Relaxed structures: ZrI4

A uniaxial stress strained ZrI4 along [100]. Positive strain is tensile. The atoms and the rest of the lattice relaxed, so that the only stress is the imposed one.

ZrI4 (P2/c), -2.4% uniaxial strain along [100], relaxed in PBE+D3(BJ) (GPAW):
{"group": "P2/c", "cell": {"a": 6.991, "b": 8.413, "c": 6.989, "beta": 106.77}, "sites": [["I", "4g", 0.2424, 0.1316, 0.0162], ["I", "4g", 0.2575, 0.386, 0.5146], ["Zr", "2f", 0.5, 0.3426, 0.25]]}

ZrI4 (P2/c), -1.2% uniaxial strain along [100], relaxed in PBE+D3(BJ) (GPAW):
{"group": "P2/c", "cell": {"a": 7.076, "b": 8.375, "c": 7.0, "beta": 107.71}, "sites": [["I", "4g", 0.2426, 0.131, 0.0131], ["I", "4g", 0.2589, 0.3854, 0.5104], ["Zr", "2f", 0.5, 0.3424, 0.25]]}

ZrI4 (P2/c), +1.2% uniaxial strain along [100], relaxed in PBE+D3(BJ) (GPAW):
{"group": "P2/c", "cell": {"a": 7.248, "b": 8.315, "c": 7.019, "beta": 109.13}, "sites": [["I", "4g", 0.2432, 0.1301, 0.0091], ["I", "4g", 0.2625, 0.3843, 0.5044], ["Zr", "2f", 0.5, 0.342, 0.25]]}

ZrI4 (P2/c), +2.4% uniaxial strain along [100], relaxed in PBE+D3(BJ) (GPAW):
{"group": "P2/c", "cell": {"a": 7.334, "b": 8.29, "c": 7.028, "beta": 109.75}, "sites": [["I", "4g", 0.2437, 0.1297, 0.0073], ["I", "4g", 0.2645, 0.3838, 0.5019], ["Zr", "2f", 0.5, 0.3418, 0.25]]}

ZrI4 (P2/c), +2.4% uniaxial strain along [100], other dimensions held, relaxed in PBE+D3(BJ) (GPAW):
{"group": "P2/c", "cell": {"a": 7.334, "b": 8.343, "c": 7.027, "beta": 108.87}, "sites": [["I", "4g", 0.2448, 0.1312, 0.0113], ["I", "4g", 0.2656, 0.3849, 0.5054], ["Zr", "2f", 0.5, 0.3419, 0.25]]}
